Relaxed structures: Cs2SrMnBr6

One point defect at a time was put into Cs2SrMnBr6: Br vacancy; Cs vacancy; Sr interstitial. The perfect cell has 30 atoms. Its lattice was held, and the atoms relaxed.

Cs2SrMnBr6 (P-3m1), spin-polarized, relaxed in r2SCAN:
{"group": "P-3m1", "cell": {"a": 7.831, "c": 7.256}, "sites": [["Br", "6i", 0.1629, 0.3258, 0.2816], ["Cs", "2d", "1/3", "2/3", 0.6879], ["Mn", "1b", 0, 0, 0.5], ["Sr", "1a", 0, 0, 0]]}

A neutral Br vacancy in Cs2SrMnBr6 (P-3m1), 30-atom cell, spin-polarized, relaxed in r2SCAN (doubtful: the run may have ended in a false, metastable or unconverged electronic or spin state):
29
Lattice="3.9157 -6.7822 -7.2556 -7.8314 0 -7.2556 3.9157 6.7822 -7.2556" pbc="T T T"
Mn -0.015 0.045 -18.101
Br -0.131 2.31 -16.553
Br -1.892 -1.138 -16.519
Br 1.979 -0.975 -16.529
Sr 0.002 0.077 -14.501
Sr 7.721 0.058 -14.394
Br -2.03 -5.628 -12.495
Br -0.041 -2.19 -12.513
Br -1.928 1.162 -12.473
Br -3.863 4.587 -12.478
Cs -3.837 -2.239 -12.416
Br 1.918 1.108 -12.436
Br 5.832 1.106 -12.443
Cs 3.904 -2.292 -12.226
Cs 0.058 4.472 -12.118
Mn -0.043 -0.004 -10.877
Cs -0.13 -4.444 -9.575
Cs 3.824 2.016 -9.456
Cs -3.742 2.449 -9.512
Br 4.225 -4.756 -9.322
Br 1.85 -1.241 -9.287
Br -2.053 -1.054 -9.295
Br 2.28 5.52 -9.302
Br 0.033 2.195 -9.236
Sr -0.038 -0.065 -7.26
Br -2.028 1.133 -5.296
Br 1.937 1.031 -5.226
Br 0.108 -2.221 -5.134
Mn -0.16 0.091 -3.845

A neutral Br vacancy in Cs2SrMnBr6 (P-3m1), 30-atom cell, spin-polarized, relaxed in PBEsol:
29
Lattice="3.8423 -6.6551 -7.1785 -7.6847 0 -7.1785 3.8423 6.6551 -7.1785" pbc="T T T"
Mn -0.014 0.043 -17.906
Br -1.864 -1.127 -16.363
Br 1.951 -0.962 -16.37
Br -0.129 2.273 -16.386
Sr -0.001 0.068 -14.349
Sr 7.57 0.067 -14.233
Br -0.042 -2.163 -12.366
Br -1.983 -5.513 -12.348
Br -1.901 1.142 -12.328
Br 1.891 1.089 -12.298
Br 5.711 1.096 -12.29
Br -3.789 4.495 -12.338
Cs -3.763 -2.196 -12.212
Cs 3.831 -2.248 -12.065
Cs 0.056 4.383 -11.973
Mn -0.039 -0.004 -10.768
Cs -0.144 -4.355 -9.502
Cs 3.75 1.97 -9.385
Cs -3.666 2.407 -9.446
Br 4.159 -4.662 -9.242
Br 1.822 -1.227 -9.208
Br -2.024 -1.034 -9.206
Br 0.039 2.164 -9.154
Br 2.236 5.413 -9.219
Sr -0.032 -0.065 -7.192
Br 1.907 1.015 -5.16
Br -1.999 1.116 -5.231
Br 0.111 -2.185 -5.068
Mn -0.16 0.092 -3.808

A neutral Br vacancy in Cs2SrMnBr6 (P-3m1), 30-atom cell, spin-polarized, relaxed in r2SCAN+rVV10 (doubtful: the run may have ended in a false, metastable or unconverged electronic or spin state):
29
Lattice="3.8435 -6.6572 -7.1019 -7.687 0 -7.1019 3.8435 6.6572 -7.1019" pbc="T T T"
Mn -0.011 0.033 -17.754
Br -1.897 -1.127 -16.184
Br 1.968 -1 -16.18
Br -0.128 2.311 -16.223
Sr 7.63 0.026 -14.15
Sr 0.003 0.084 -14.201
Br -1.926 -5.537 -12.251
Cs -3.761 -2.222 -12.294
Br -0.025 -2.189 -12.251
Br -1.926 1.149 -12.197
Br 1.924 1.115 -12.173
Br 5.722 1.1 -12.24
Br -3.793 4.439 -12.241
Cs 3.841 -2.241 -12.125
Cs 0.054 4.389 -11.965
Mn -0.035 -0.011 -10.628
Cs -0.052 -4.411 -9.256
Cs 3.764 2.009 -9.153
Cs -3.695 2.384 -9.18
Br 4.051 -4.546 -9.113
Br 1.873 -1.231 -9.079
Br -2.046 -1.067 -9.072
Br 2.082 5.454 -9.093
Br 0.032 2.192 -9.01
Sr -0.021 -0.081 -7.075
Br -2.026 1.146 -5.201
Br 1.942 1.027 -5.063
Br 0.122 -2.215 -4.951
Mn -0.179 0.111 -3.719

A neutral Cs vacancy in Cs2SrMnBr6 (P-3m1), 30-atom cell, spin-polarized, relaxed in r2SCAN:
{"group": "R3", "cell": {"a": 13.564, "c": 21.767}, "sites": [["Br", "9b", 0.004, 0.8239, 0.4286], ["Br", "9b", 0.0045, 0.8328, 0.7663], ["Br", "9b", 0.0073, 0.512, 0.9006], ["Br", "9b", 0.1619, 0.8249, 0.9061], ["Br", "9b", 0.1659, 0.673, 0.7572], ["Br", "9b", 0.1689, 0.8266, 0.5724], ["Cs", "3a", 0, 0, 0.2241], ["Cs", "3a", 0, 0, 0.9068], ["Cs", "9b", 0.0058, 0.3373, 0.1051], ["Mn", "9b", 0.0003, 0.6693, 0.8334], ["Sr", "9b", 0.0015, 0.6765, 0.6661]]}

A neutral Cs vacancy in Cs2SrMnBr6 (P-3m1), 30-atom cell, spin-polarized, relaxed in PBEsol:
{"group": "R3", "cell": {"a": 13.31, "c": 21.536}, "sites": [["Br", "9b", 0.0035, 0.8242, 0.43], ["Br", "9b", 0.005, 0.8337, 0.7663], ["Br", "9b", 0.0088, 0.5122, 0.9003], ["Br", "9b", 0.1633, 0.8262, 0.9052], ["Br", "9b", 0.1671, 0.6734, 0.7577], ["Br", "9b", 0.1696, 0.8261, 0.5718], ["Cs", "3a", 0, 0, 0.2229], ["Cs", "3a", 0, 0, 0.9038], ["Cs", "9b", 0.0058, 0.3376, 0.1065], ["Mn", "9b", 0.0012, 0.6699, 0.8334], ["Sr", "9b", 0.0012, 0.6754, 0.6661]]}

A neutral Cs vacancy in Cs2SrMnBr6 (P-3m1), 30-atom cell, spin-polarized, relaxed in r2SCAN+rVV10:
{"group": "R3", "cell": {"a": 13.314, "c": 21.306}, "sites": [["Br", "9b", 0.0022, 0.8354, 0.7678], ["Br", "9b", 0.0046, 0.8296, 0.4279], ["Br", "9b", 0.0054, 0.5056, 0.9002], ["Br", "9b", 0.1634, 0.8257, 0.9069], ["Br", "9b", 0.1669, 0.3386, 0.5734], ["Br", "9b", 0.1673, 0.6716, 0.7564], ["Cs", "3a", 0, 0, 0.2292], ["Cs", "3a", 0, 0, 0.9153], ["Cs", "9b", 0.0037, 0.3346, 0.0988], ["Mn", "9b", 0.0026, 0.669, 0.5004], ["Sr", "9b", 0.0122, 0.6674, 0.3329]]}

A neutral Sr interstitial in Cs2SrMnBr6 (P-3m1), 30-atom cell, spin-polarized, relaxed in r2SCAN:
31
Lattice="3.9157 -6.7822 -7.2556 -7.8314 0 -7.2556 3.9157 6.7822 -7.2556" pbc="T T T"
Sr 1.181 -0.737 -18.089
Mn -1.523 0.763 -17.961
Br -1.599 -1.375 -16.61
Br 0.092 2.07 -16.55
Br 2.418 -1.067 -15.47
Sr -0.092 -0.039 -14.23
Cs 0.349 4.508 -13.284
Br -3.671 4.275 -12.994
Br -1.758 -5.686 -12.929
Br 5.496 1.125 -12.949
Cs 3.748 -2.334 -12.283
Cs -3.932 -2.206 -12.26
Br -0.039 -2.24 -12.252
Br -2.094 0.97 -12.321
Br 1.752 1.301 -12.341
Mn -0.051 0.044 -10.743
Br 1.917 5.828 -9.528
Br 3.995 -4.509 -9.294
Cs 0.31 -4.319 -9.263
Br -5.945 -1.243 -9.333
Br -0.265 2.297 -9.267
Cs 3.369 2.609 -9.303
Br 2.077 -0.924 -9.242
Cs -3.969 1.836 -9.192
Br -1.887 -1.262 -9.085
Sr 0.089 0.102 -7.249
Br 0.075 -2.198 -5.315
Br -1.923 1.185 -5.319
Br 1.955 1.196 -5.176
Mn -0.001 0.052 -3.765
Sr -0.073 -0.023 -0.16

A neutral Sr interstitial in Cs2SrMnBr6 (P-3m1), 30-atom cell, spin-polarized, relaxed in PBEsol:
31
Lattice="3.8423 -6.6551 -7.1785 -7.6847 0 -7.1785 3.8423 6.6551 -7.1785" pbc="T T T"
Sr 1.189 -0.735 -17.903
Mn -1.416 0.716 -17.688
Br -1.575 -1.418 -16.464
Br 0.123 2.065 -16.35
Br 2.378 -1.058 -15.281
Sr -0.143 -0.052 -14.122
Cs 0.335 4.452 -13.202
Br -3.517 4.15 -12.882
Br -1.703 -5.568 -12.814
Br 5.409 1.108 -12.68
Br 1.683 1.293 -12.252
Br -2.1 0.894 -12.163
Cs 3.674 -2.252 -12.117
Cs -3.867 -2.231 -12.051
Br -0.033 -2.205 -12.114
Mn -0.057 0.047 -10.662
Cs 3.331 2.565 -9.357
Br 1.853 5.725 -9.437
Br 3.898 -4.416 -9.182
Cs 0.304 -4.224 -9.186
Br -5.853 -1.213 -9.238
Br 2.029 -0.885 -9.181
Br -0.271 2.265 -9.214
Cs -3.91 1.784 -9.111
Br -1.84 -1.235 -8.986
Sr 3.738 6.625 -7.308
Sr 0.106 0.142 -7.168
Br 0.07 -2.139 -5.261
Br -1.892 1.182 -5.242
Br 1.915 1.204 -5.075
Mn -0.013 0.071 -3.701

A neutral Sr interstitial in Cs2SrMnBr6 (P-3m1), 30-atom cell, spin-polarized, relaxed in r2SCAN+rVV10:
31
Lattice="3.8435 -6.6572 -7.1019 -7.687 0 -7.1019 3.8435 6.6572 -7.1019" pbc="T T T"
Sr 1.182 -0.734 -17.693
Mn -1.514 0.775 -17.598
Br -1.602 -1.349 -16.234
Br 0.112 2.089 -16.225
Br 2.445 -0.983 -15.102
Sr -0.077 0.012 -13.928
Cs 0.32 4.42 -12.941
Br -1.73 -5.541 -12.666
Br 5.346 1.105 -12.729
Br -3.681 4.161 -12.697
Cs -3.859 -2.189 -12.17
Br -2.076 1.015 -12.064
Cs 3.734 -2.3 -12.046
Br -0.037 -2.226 -12.024
Br 1.775 1.291 -12.027
Mn -0.048 0.042 -10.508
Br 1.857 5.652 -9.375
Br 3.913 -4.4 -9.095
Br -5.795 -1.261 -9.145
Br -0.261 2.325 -9.068
Cs 0.259 -4.252 -9.033
Br 2.086 -0.959 -9.018
Cs 3.362 2.497 -8.951
Br -1.9 -1.244 -8.925
Cs -3.898 1.837 -8.923
Sr 0.068 0.098 -7.11
Br 0.079 -2.216 -5.233
Br -1.931 1.182 -5.209
Br 1.953 1.174 -5.081
Mn 0.008 0.023 -3.699
Sr -0.088 -0.046 -0.171
